Relaxed structures: GaS

In GaS, one Ga atom in 16 was replaced by B or Re. All runs used one cell of 32 atoms, in which the atoms and the lattice relaxed.

B substituting for Ga in GaS (P63/mmc), 1 in 16, relaxed in r2SCAN+D3(BJ) (VASP):
{"group": "P3m1", "cell": {"a": 7.091, "c": 15.414}, "sites": [["B", "1a", 0, 0, 0.1672], ["Ga", "1a", 0, 0, 0.3064], ["Ga", "1a", 0, 0, 0.6719], ["Ga", "1a", 0, 0, 0.8294], ["Ga", "3d", 0.0011, 0.5006, 0.83], ["Ga", "3d", 0.0012, 0.5006, 0.672], ["Ga", "3d", 0.5027, 0.0055, 0.3291], ["Ga", "3d", 0.506, 0.012, 0.1725], ["S", "1b", "1/3", "2/3", 0.6005], ["S", "1b", "1/3", "2/3", 0.9021], ["S", "1c", "2/3", "1/3", 0.0947], ["S", "1c", "2/3", "1/3", 0.4031], ["S", "3d", 0.1487, 0.2973, 0.1127], ["S", "3d", 0.161, 0.322, 0.3901], ["S", "3d", 0.333, 0.1665, 0.8998], ["S", "3d", 0.3335, 0.1667, 0.602]]}

B substituting for Ga in GaS (P63/mmc), 1 in 16, relaxed in rev-vdW-DF2 (VASP):
{"group": "P3m1", "cell": {"a": 7.142, "c": 15.357}, "sites": [["B", "1a", 0, 0, 0.1657], ["Ga", "1a", 0, 0, 0.3061], ["Ga", "1a", 0, 0, 0.6708], ["Ga", "1a", 0, 0, 0.83], ["Ga", "3d", 0.0012, 0.5006, 0.8306], ["Ga", "3d", 0.0013, 0.5007, 0.6708], ["Ga", "3d", 0.5024, 0.0048, 0.3306], ["Ga", "3d", 0.5062, 0.0124, 0.1723], ["S", "1b", "1/3", "2/3", 0.5975], ["S", "1b", "1/3", "2/3", 0.9044], ["S", "1c", "2/3", "1/3", 0.0927], ["S", "1c", "2/3", "1/3", 0.4056], ["S", "3d", 0.1478, 0.2955, 0.1108], ["S", "3d", 0.1604, 0.3208, 0.3927], ["S", "3d", 0.3331, 0.1665, 0.9019], ["S", "3d", 0.3334, 0.1667, 0.5993]]}

Re substituting for Ga in GaS (P63/mmc), 1 in 16, spin-polarized, relaxed in r2SCAN+D3(BJ) (VASP):
{"group": "P3m1", "cell": {"a": 7.172, "c": 15.398}, "sites": [["Ga", "1a", 0, 0, 0.3153], ["Ga", "1a", 0, 0, 0.6715], ["Ga", "1a", 0, 0, 0.8296], ["Ga", "3d", 0.0002, 0.5001, 0.6716], ["Ga", "3d", 0.0002, 0.5001, 0.8297], ["Ga", "3d", 0.0016, 0.5008, 0.3325], ["Ga", "3d", 0.5017, 0.0034, 0.1754], ["Re", "1a", 0, 0, 0.1523], ["S", "1b", "1/3", "2/3", 0.6022], ["S", "1b", "1/3", "2/3", 0.8992], ["S", "1c", "2/3", "1/3", 0.1038], ["S", "1c", "2/3", "1/3", 0.4001], ["S", "3d", 0.1629, 0.3258, 0.3967], ["S", "3d", 0.1692, 0.3384, 0.1011], ["S", "3d", 0.3334, 0.1667, 0.899], ["S", "3d", 0.3334, 0.1667, 0.6026]]}

Re substituting for Ga in GaS (P63/mmc), 1 in 16, spin-polarized, relaxed in rev-vdW-DF2 (VASP):
{"group": "P3m1", "cell": {"a": 7.228, "c": 15.319}, "sites": [["Ga", "1a", 0, 0, 0.3148], ["Ga", "1a", 0, 0, 0.6704], ["Ga", "1a", 0, 0, 0.8305], ["Ga", "3d", 0.0004, 0.5002, 0.8305], ["Ga", "3d", 0.0004, 0.5002, 0.6704], ["Ga", "3d", 0.0024, 0.5012, 0.3343], ["Ga", "3d", 0.5016, 0.0032, 0.175], ["Re", "1a", 0, 0, 0.1504], ["S", "1b", "1/3", "2/3", 0.5992], ["S", "1b", "1/3", "2/3", 0.9019], ["S", "1c", "2/3", "1/3", 0.1018], ["S", "1c", "2/3", "1/3", 0.403], ["S", "3d", 0.1623, 0.3245, 0.3995], ["S", "3d", 0.1681, 0.3362, 0.0984], ["S", "3d", 0.3334, 0.1667, 0.5999], ["S", "3d", 0.3336, 0.1668, 0.9014]]}
